Relaxed structures: MnVAsSb

In MnVAsSb, every Sb atom was replaced by P, Pb or Bi. Each began in the structure of MnVAsSb, and the atoms and the lattice relaxed within its symmetry.

MnVAsBi (P3m1), held on the lattice of MnVAsSb, spin-polarized, relaxed in PBEsol (VASP):
{"group": "P3m1", "cell": {"a": 3.634, "c": 5.949}, "sites": [["As", "1c", "2/3", "1/3", 0.7586], ["Bi", "1b", "1/3", "2/3", 0.2414], ["Mn", "1a", 0, 0, 0.9651], ["V", "1a", 0, 0, 0.5349]]}
